Crystal record: K2AsOF5 (I4mm)

K2AsOF5 was built from Rb2AsOF5 (I4mm) by replacing Rb by K.

How was it computed?
Our DFT code relaxed the cell in r2SCAN, with our DFT code's soft PAW datasets, plane waves to 500 eV, Gaussian smearing of 0.02 eV. A copy was also relaxed with the hybrid HSE06 (VASP) and PBEsol (our DFT code).

Computing times, on virtual CPUs of a shared AMD EPYC server
Method | k-points | One run
r2SCAN (our DFT code) | 6×6×6 | 36 s on 1 CPU
PBEsol (our DFT code) | 6×6×6 | 27 s on 1 CPU
MS-PBEl (VASP) | 6×6×6 | not given
r2SCAN+D4 (our DFT code) | 6×6×6 | 78 s on 1 CPU
DSH (our DFT code) | 3×3×3 | 66 s on 1 CPU
HSE06 (VASP) | 3×3×3 | not given
One run is the wall time to compute the 9-atom cell from scratch, at fixed geometry with those k-points, plus any analysis of its bands, orbitals and charges, which differs between methods. One run of DSH (our DFT code) leaves out the run for its permittivity. Semilocal runs correct the energies, forces and stresses of HSE06 (VASP) for a coarse k-mesh, and a single run's time leaves them out.

The HSE06 k-mesh is coarse, which can put its gap about 0.05 eV off.

Where are the atoms?
The crystal is tetragonal (I4mm). Its primitive cell in extended XYZ format, in Å:
9
Lattice="0.4903 -5.8806 0 5.901 -0.0294 0 -3.1956 2.955 3.9847" pbc="T T T"
O 0.305 -0.282 0
F 2.864 -2.648 0
F 1.678 -1.551 1.785
F 0.465 -2.862 0
F -1.518 1.404 2.199
F 2.89 -0.24 0
As 1.521 -1.407 0
K 4.533 -1.478 1.992
K 1.828 -4.404 1.992

What does the calculation predict?
Band gap (eV): r2SCAN gives 4.30, HSE06 gives 5.56, PBEsol gives 3.49
Formation energy (eV/atom): r2SCAN gives −2.542, HSE06 gives −2.430, PBEsol gives −2.374
Volume per atom (Å³): r2SCAN gives 15.36, HSE06 gives 16.14, PBEsol gives 15.68
Mean static permittivity: r2SCAN gives 5.2, PBEsol gives 6.3
Bulk modulus (GPa): PBEsol gives 19
Harmonic-mean electron mass (m_e): r2SCAN gives 0.800, HSE06 gives 0.730, PBEsol gives 0.827

In r2SCAN the gap is direct; the valence edge is mainly O p; the conduction edge is mainly K s, As s and F p. The hybrid DSH in our DFT code disagrees on the band gap, giving 9.46 eV. Local-orbital LDA in the program CP2K disagrees on the volume per atom, giving 14.07 Å³.

What is known of its stability?
At 0 K, r2SCAN finds no imaginary vibration at the zone centre, though PBEsol finds a vibration that is very soft or unstable.